Relaxed structures: HgTe

In HgTe, a fraction x of the Te atoms was replaced by S. Every composition used one cell of 12 atoms with 6 of these sites, and the atoms and the lattice relaxed.

HgTe (C2), relaxed in PBEsol (VASP):
{"group": "C2", "cell": {"a": 7.824, "b": 4.518, "c": 10.165, "beta": 90.01}, "sites": [["Hg", "2a", 0, 0.6407, 0], ["Hg", "4c", 0.1791, 0.1792, 0.6666], ["Te", "2b", 0, 0.5425, 0.5], ["Te", "4c", 0.229, 0.2292, 0.1667]]}

Hg3Te2S (C2), relaxed in PBEsol (VASP):
{"group": "C2", "cell": {"a": 21.21, "b": 4.41, "c": 7.703, "beta": 110.97}, "sites": [["Hg", "2a", 0, 0.9714, 0], ["Hg", "2b", 0, 0.5274, 0.5], ["Hg", "4c", 0.1559, 0.9827, 0.8234], ["Hg", "4c", 0.1714, 0.5101, 0.3484], ["S", "4c", 0.0765, 0.5793, 0.8225], ["Te", "4c", 0.0841, 0.059, 0.3527], ["Te", "4c", 0.2462, 0.3695, 0.7634]]}

Hg2TeS (P1), relaxed in PBEsol (VASP):
12
Lattice="-4.3933 -0.0016 -0.0015 0.0044 7.4877 -0.0871 2.19 -3.6372 -9.7273" pbc="T T T"
Hg 1.388 2.834 -9.674
Te -2.389 -0.046 -8.21
S -0.013 3.95 -8.049
Hg -0.724 1.414 -6.66
Hg -2.826 4.995 -6.505
Te -3.189 2.123 -4.908
S -1.152 5.607 -4.85
Hg -2.795 -0.064 -3.376
Hg -0.811 3.759 -3.236
S -1.108 1.797 -1.759
Te -3.29 5.532 -1.592
Hg -2.867 2.421 -0.21

HgS (C2), relaxed in PBEsol (VASP):
{"group": "C2", "cell": {"a": 7.175, "b": 4.143, "c": 9.415, "beta": 90.0}, "sites": [["Hg", "2a", 0, 0.7059, 0], ["Hg", "4c", 0.147, 0.147, 0.6667], ["S", "2b", 0, 0.5027, 0.5], ["S", "4c", 0.2486, 0.2487, 0.1667]]}
